Relaxed structures: MnPt6Ni5

Films of MnPt6Ni5 with (001) faces were cut to different thicknesses. Each has the bulk's composition, and bare surfaces. Indices refer to the conventional cell of the ordered crystal (P2/m). On the tetragonal axes of the simpler crystal in which Mn and Ni aren't told apart, (001) is of the type {101}. The in-plane lattice was held at the bulk's, and all atoms relaxed.

The (001) surface of MnPt6Ni5 (P2/m), 6.5 Å film, spin-polarized, relaxed in PBEsol:
12
Lattice="4.488 0 0 0 5.3703 0 0 0 17.319" pbc="T T F"
Ni 3.204 0 6.539
Pt 0.922 1.346 6.515
Pt 0.922 4.024 6.515
Ni 3.218 2.685 6.559
Mn 0.324 0 8.66
Pt 2.568 1.347 8.66
Ni 0.324 2.685 8.66
Pt 2.568 4.023 8.66
Ni 1.932 0 10.78
Pt 4.215 1.346 10.804
Ni 1.919 2.685 10.76
Pt 4.215 4.024 10.804

The (001) surface of MnPt6Ni5 (P2/m), 12.9 Å film, spin-polarized, relaxed in PBEsol:
24
Lattice="4.488 0 0 0 5.3703 0 0 0 23.7719" pbc="T T F"
Pt 0.949 1.346 6.507
Pt 0.949 4.024 6.507
Ni 3.224 0 6.552
Ni 3.246 2.685 6.568
Mn 0.349 0 8.638
Pt 2.591 1.348 8.669
Ni 0.354 2.685 8.671
Pt 2.591 4.023 8.669
Ni 1.927 0 10.809
Pt 4.174 1.346 10.82
Ni 1.933 2.685 10.789
Pt 4.174 4.025 10.82
Ni 3.533 0 12.963
Pt 1.287 1.346 12.951
Ni 3.528 2.685 12.983
Pt 1.287 4.025 12.951
Mn 0.624 0 15.134
Pt 2.87 1.348 15.103
Ni 0.619 2.685 15.101
Pt 2.87 4.023 15.103
Ni 2.237 0 17.22
Ni 2.215 2.685 17.204
Pt 0.024 1.346 17.265
Pt 0.024 4.024 17.265

The (001) surface of MnPt6Ni5 (P2/m), 19.4 Å film, spin-polarized, relaxed in PBEsol:
36
Lattice="4.488 0 0 0 5.3703 0 0 0 30.2248" pbc="T T F"
Pt 0.95 1.346 6.509
Pt 0.95 4.024 6.509
Ni 3.226 0 6.55
Ni 3.247 2.685 6.567
Mn 0.345 0 8.639
Pt 2.588 1.348 8.668
Ni 0.35 2.685 8.672
Pt 2.588 4.022 8.668
Ni 1.924 0 10.805
Pt 4.167 1.346 10.818
Ni 1.927 2.685 10.789
Pt 4.167 4.025 10.818
Pt 1.291 1.347 12.948
Pt 1.291 4.023 12.948
Ni 3.535 0 12.965
Ni 3.534 2.685 12.985
Mn 0.649 0 15.112
Pt 2.893 1.348 15.112
Ni 0.649 2.685 15.112
Pt 2.893 4.022 15.112
Ni 2.251 2.685 17.24
Ni 2.25 0 17.259
Pt 0.006 1.347 17.276
Pt 0.006 4.023 17.276
Ni 3.862 0 19.42
Pt 1.618 1.346 19.407
Ni 3.858 2.685 19.436
Pt 1.618 4.025 19.407
Mn 0.952 0 21.586
Pt 3.197 1.348 21.557
Ni 0.947 2.685 21.553
Pt 3.197 4.022 21.557
Ni 2.559 0 23.675
Pt 0.347 1.346 23.716
Ni 2.538 2.685 23.658
Pt 0.347 4.024 23.716
